Sn4CdS3Se2 (I4mm)

Sn4CdS3Se2 was built from Pb4CdS3Se2 (I4mm; itself made from PbS by substitution) by replacing Pb by Sn.

Our DFT code relaxed the cell in r2SCAN, with our DFT code's soft PAW datasets, plane waves to 500 eV, Gaussian smearing of 0.1 eV. A copy was also relaxed with PBEsol (our DFT code) and the machine-learned potential SevenNet-0.

Computing times, on virtual CPUs of a shared AMD EPYC server
Method | k-points | One run
r2SCAN (our DFT code) | 8×8×8 | 2.5 min on 1 CPU
PBEsol (our DFT code) | 8×8×8 | 86 s on 1 CPU
HSE06 (our DFT code) | 8×8×8 | 74 s on 16 CPUs
SevenNet-0 | n/a | under 1 s on 1 CPU
One run is the wall time to compute the 10-atom cell from scratch, at fixed geometry with those k-points, plus any analysis of its bands, orbitals and charges, which differs between methods.

A machine-learned potential finds that this structure, once disturbed, distorts and gains at least 6 meV per atom. The formation energy's elemental references include the S8 molecule. The density of states is a broadened average over interpolated bands, and can be 20% or more from the value at the Fermi level itself.

The crystal is tetragonal (I4mm). Its primitive cell in POSCAR format:
Sn4CdS3Se2
1.0
0 -4.1418 0
-4.1418 0 0
2.0709 -2.0709 -14.8912
S Se Cd Sn
3 2 1 4
Direct
0.69 0.31 0.62
0.3064 0.6936 0.3871
0.8922 0.1078 0.2156
0.1006 0.8994 0.7989
0.5099 0.4901 0.9803
0.6024 0.3976 0.7952
0.0048 0.9952 0.9904
0.1952 0.8048 0.6095
0.8032 0.1968 0.3935
0.3953 0.6047 0.2095

Property | Method and value
Formation energy (eV/atom) | r2SCAN gives −0.458, PBEsol gives −0.458, SevenNet-0 gives −0.438
Volume per atom (Å³) | r2SCAN gives 25.55, PBEsol gives 24.00, SevenNet-0 gives 25.80
Density of states at E_F (states/eV per atom) | r2SCAN gives 0.03, PBEsol gives 0.08
Highest phonon at Γ (cm⁻¹) | r2SCAN gives 244, PBEsol gives 200, SevenNet-0 gives 229

It has no band gap in r2SCAN. Local-orbital vdW-DF-cx in the program SIESTA disagrees on the formation energy, giving −0.628 eV/atom.

At 0 K, r2SCAN finds it unstable, with imaginary vibration at the zone centre (down to 113i cm⁻¹), though PBEsol finds no imaginary vibration at the zone centre.